Relaxed structures: ZnSi3O7

In ZnSi3O7, one Si atom in 12 (site 2 of 3) was replaced by B or Ge. All runs used one cell of 44 atoms, in which the atoms and the lattice relaxed.

B substituting for Si (site 2 of 3) in ZnSi3O7 (Cc), 1 in 12, spin-polarized, relaxed in r2SCAN:
44
Lattice="-6.8842 0.03 0.1648 -0.0338 7.8266 -0.0015 0.05 -3.9118 -8.4937" pbc="T T T"
Si -1.228 -0.585 -8.275
Si -4.676 3.309 -8.247
O -5.681 -3.371 -7.564
O -2.227 0.519 -7.554
O -6.574 -0.836 -7.467
O -3.172 3.021 -7.495
O -1.914 -1.898 -7.294
O -5.433 2.047 -7.283
Si -5.776 -2.033 -6.664
Si -2.366 1.857 -6.661
O -4.314 -1.485 -6.294
O -0.905 2.46 -6.336
Si -2.789 -1.868 -5.894
Si -6.229 2.139 -5.83
O -6.6 -2.257 -5.258
O -3.203 1.567 -5.294
O -2.638 4.554 -5.19
O -6.076 0.766 -5.062
O -2.218 -0.66 -4.954
O -5.604 3.373 -4.935
Zn -0.255 -0.486 -4.357
Zn -3.704 3.525 -4.091
Si -3.017 0.552 -3.942
Si -6.367 4.593 -3.888
O -0.482 3.391 -3.381
O -1.473 0.895 -3.304
O -3.986 -0.567 -3.204
O -4.877 4.939 -3.186
O -0.324 5.813 -3.128
O -3.719 1.893 -3.01
Si -0.648 2.055 -2.502
B -4.107 6.032 -2.43
O -2.796 5.449 -2.147
O -6.098 1.458 -1.964
Si -1.256 5.751 -1.765
Si -4.559 1.832 -1.6
O -1.493 2.298 -1.114
O -4.868 6.229 -1.119
O -1.032 7.113 -0.978
O -0.598 4.542 -0.852
O -4.398 3.2 -0.832
O -3.914 0.634 -0.698
Zn -5.501 4.526 -0.188
Zn -1.999 0.499 -0.039

B substituting for Si (site 2 of 3) in ZnSi3O7 (Cc), 1 in 12, spin-polarized, relaxed in PBEsol:
44
Lattice="-6.9083 0.0301 0.1582 -0.034 7.8295 -0.0011 0.0416 -3.9137 -8.5121" pbc="T T T"
Si -1.241 -0.589 -8.292
Si -4.702 3.305 -8.269
O -5.717 -3.38 -7.588
O -2.25 0.513 -7.57
O -6.601 -0.829 -7.492
O -3.188 3.029 -7.513
O -1.918 -1.911 -7.313
O -5.453 2.035 -7.305
Si -5.803 -2.037 -6.686
Si -2.379 1.858 -6.675
O -4.334 -1.487 -6.312
O -0.912 2.46 -6.345
Si -2.806 -1.878 -5.909
Si -6.256 2.134 -5.845
O -6.638 -2.25 -5.275
O -3.231 1.576 -5.304
O -2.643 4.543 -5.201
O -6.089 0.758 -5.068
O -2.233 -0.655 -4.972
O -5.626 3.382 -4.955
Zn -0.274 -0.483 -4.381
Zn -3.732 3.521 -4.119
Si -3.033 0.554 -3.95
Si -6.391 4.602 -3.899
O -0.492 3.4 -3.392
O -1.478 0.89 -3.315
O -4.004 -0.564 -3.204
O -4.89 4.941 -3.198
O -0.321 5.828 -3.135
O -3.728 1.904 -3.018
Si -0.652 2.058 -2.508
B -4.12 6.032 -2.436
O -2.809 5.45 -2.158
O -6.122 1.457 -1.972
Si -1.265 5.764 -1.767
Si -4.579 1.84 -1.603
O -1.511 2.295 -1.118
O -4.884 6.22 -1.127
O -1.021 7.123 -0.971
O -0.601 4.538 -0.859
O -4.407 3.21 -0.826
O -3.929 0.63 -0.706
Zn -5.535 4.525 -0.206
Zn -2.014 0.497 -0.054
